Trigonal BaHfCCl from first principles

The starting structure is that of La2CCl (R-3m), with La replaced by equal parts of Ba and Hf in one ordered arrangement.

We optimised the atoms and lattice with plane-wave PBE in GPAW, keeping the symmetry. For comparison we relaxed it with the machine-learned potential PET-OMat-S.

Computing times, on virtual CPUs of a shared server
Method | k-points | One run
PBE (GPAW) | 12×12×12 | 6.7 min on 2 CPUs
PET-OMat-S | n/a | under 1 s on 1 CPU
One run is the wall time to compute the 4-atom cell from scratch, at fixed geometry with those k-points, plus any analysis of its bands, orbitals and charges, which differs between methods.

The density of states is a broadened average over interpolated bands, and can be 20% or more from the value at the Fermi level itself. The formation energy's elemental references include diamond-cubic C. The Fermi velocity is from interpolated bands, which at times puts it 10 to 20% too low.

data_BaHfCCl
_symmetry_space_group_name_H-M 'R3m'
_symmetry_Int_Tables_number 160
_cell_length_a 3.575
_cell_length_b 3.575
_cell_length_c 22.702
_cell_angle_alpha 90
_cell_angle_beta 90
_cell_angle_gamma 120
loop_
_atom_site_label
_atom_site_fract_x
_atom_site_fract_y
_atom_site_fract_z
C1 0 0 0.4759
Cl1 0 0 0.0193
Ba1 0 0 0.2324
Hf1 0 0 0.7724

Property | PBE | PET-OMat-S
Formation energy (eV/atom) | −0.814 | −0.864
Volume per atom (Å³) | 20.94 | 21.04
Bulk modulus (GPa) | n/a | 67
Density of states at E_F (states/eV per atom) | 0.37 | n/a
Mean Fermi velocity (10⁵ m/s) | 4.9 | n/a

It has no band gap in PBE, and the states at the Fermi level are mainly Hf d and Ba d.

At 0 K, PET-OMat-S finds no imaginary vibration in a supercell of 16 atoms.